Relaxed structures: Mg2Pb3GeSn2Se8

In Mg2Pb3GeSn2Se8, every Se atom was replaced by S or Te. Each began in the structure of Mg2Pb3GeSn2Se8, and the atoms and the lattice relaxed within its symmetry.

Mg2Pb3GeSn2Se8 (C2/m), relaxed in HSE06 (VASP):
{"group": "C2/m", "cell": {"a": 14.448, "b": 8.356, "c": 8.38, "beta": 125.08}, "sites": [["Ge", "2b", 0, 0.5, 0], ["Mg", "4e", 0.25, 0.25, 0], ["Pb", "2a", 0, 0, 0], ["Pb", "2c", 0, 0, 0.5], ["Pb", "2d", 0, 0.5, 0.5], ["Se", "4i", 0.2416, 0.5, 0.2241], ["Se", "4i", 0.25, 0.5, 0.7697], ["Se", "8j", 0.0105, 0.2588, 0.7692], ["Sn", "4f", 0.25, 0.25, 0.5]]}

Mg2Pb3GeSn2S8 (C2/m), unstable to distortion according to a learned potential, relaxed in PBEsol (GPAW):
{"group": "C2/m", "cell": {"a": 13.76, "b": 7.965, "c": 8.001, "beta": 124.96}, "sites": [["Ge", "2b", 0, 0.5, 0], ["Mg", "4e", 0.25, 0.25, 0], ["Pb", "2a", 0, 0, 0], ["Pb", "2c", 0, 0, 0.5], ["Pb", "2d", 0, 0.5, 0.5], ["S", "4i", 0.2405, 0.5, 0.2219], ["S", "4i", 0.25, 0, 0.2289], ["S", "8j", 0.0111, 0.2597, 0.7708], ["Sn", "4f", 0.25, 0.25, 0.5]]}

Mg2Pb3GeSn2S8 (C2/m), unstable to distortion according to a learned potential, relaxed in r2SCAN (VASP):
{"group": "C2/m", "cell": {"a": 13.921, "b": 8.042, "c": 8.099, "beta": 125.05}, "sites": [["Ge", "2b", 0, 0.5, 0], ["Mg", "4e", 0.25, 0.25, 0], ["Pb", "2a", 0, 0, 0], ["Pb", "2c", 0, 0, 0.5], ["Pb", "2d", 0, 0.5, 0.5], ["S", "4i", 0.2413, 0.5, 0.2219], ["S", "4i", 0.25, 0, 0.2274], ["S", "8j", 0.0124, 0.2591, 0.7715], ["Sn", "4f", 0.25, 0.25, 0.5]]}

Mg2Pb3GeSn2Te8 (C2/m), relaxed in PBEsol (GPAW):
{"group": "C2/m", "cell": {"a": 15.165, "b": 8.805, "c": 8.779, "beta": 125.05}, "sites": [["Ge", "2b", 0, 0.5, 0], ["Mg", "4e", 0.25, 0.25, 0], ["Pb", "2a", 0, 0, 0], ["Pb", "2c", 0, 0, 0.5], ["Pb", "2d", 0, 0.5, 0.5], ["Sn", "4f", 0.25, 0.25, 0.5], ["Te", "4i", 0.241, 0.5, 0.2287], ["Te", "4i", 0.25, 0.5, 0.7636], ["Te", "8j", 0.0074, 0.2592, 0.7666]]}

Mg2Pb3GeSn2Te8 (C2/m), relaxed in r2SCAN (VASP):
{"group": "C2/m", "cell": {"a": 15.378, "b": 8.916, "c": 8.913, "beta": 125.08}, "sites": [["Ge", "2b", 0, 0.5, 0], ["Mg", "4e", 0.25, 0.25, 0], ["Pb", "2a", 0, 0, 0], ["Pb", "2c", 0, 0, 0.5], ["Pb", "2d", 0, 0.5, 0.5], ["Sn", "4f", 0.25, 0.25, 0.5], ["Te", "4i", 0.2416, 0.5, 0.2282], ["Te", "4i", 0.25, 0.5, 0.7647], ["Te", "8j", 0.0082, 0.2587, 0.7669]]}

Mg2Pb3GeSn2S8 (C2/m), held on the lattice of Mg2Pb3GeSn2Se8, relaxed in HSE06 (VASP):
{"group": "C2/m", "cell": {"a": 14.448, "b": 8.355, "c": 8.38, "beta": 125.08}, "sites": [["Ge", "2b", 0, 0.5, 0], ["Mg", "4e", 0.25, 0.25, 0], ["Pb", "2a", 0, 0, 0], ["Pb", "2c", 0, 0, 0.5], ["Pb", "2d", 0, 0.5, 0.5], ["S", "4i", 0.2424, 0.5, 0.226], ["S", "4i", 0.25, 0, 0.2301], ["S", "8j", 0.012, 0.258, 0.77], ["Sn", "4f", 0.25, 0.25, 0.5]]}

Mg2Pb3GeSn2S8 (C2/m), held on the lattice of Mg2Pb3GeSn2Se8, relaxed in PBEsol (GPAW):
{"group": "C2/m", "cell": {"a": 14.303, "b": 8.286, "c": 8.297, "beta": 125.03}, "sites": [["Ge", "2b", 0, 0.5, 0], ["Mg", "4e", 0.25, 0.25, 0], ["Pb", "2a", 0, 0, 0], ["Pb", "2c", 0, 0, 0.5], ["Pb", "2d", 0, 0.5, 0.5], ["S", "4i", 0.2417, 0.5, 0.2252], ["S", "4i", 0.25, 0, 0.2307], ["S", "8j", 0.0108, 0.2586, 0.7694], ["Sn", "4f", 0.25, 0.25, 0.5]]}

Mg2Pb3GeSn2S8 (C2/m), held on the lattice of Mg2Pb3GeSn2Se8, relaxed in r2SCAN (VASP):
{"group": "C2/m", "cell": {"a": 14.469, "b": 8.367, "c": 8.401, "beta": 125.08}, "sites": [["Ge", "2b", 0, 0.5, 0], ["Mg", "4e", 0.25, 0.25, 0], ["Pb", "2a", 0, 0, 0], ["Pb", "2c", 0, 0, 0.5], ["Pb", "2d", 0, 0.5, 0.5], ["S", "4i", 0.2424, 0.5, 0.2252], ["S", "4i", 0.25, 0, 0.2294], ["S", "8j", 0.0127, 0.2579, 0.7706], ["Sn", "4f", 0.25, 0.25, 0.5]]}
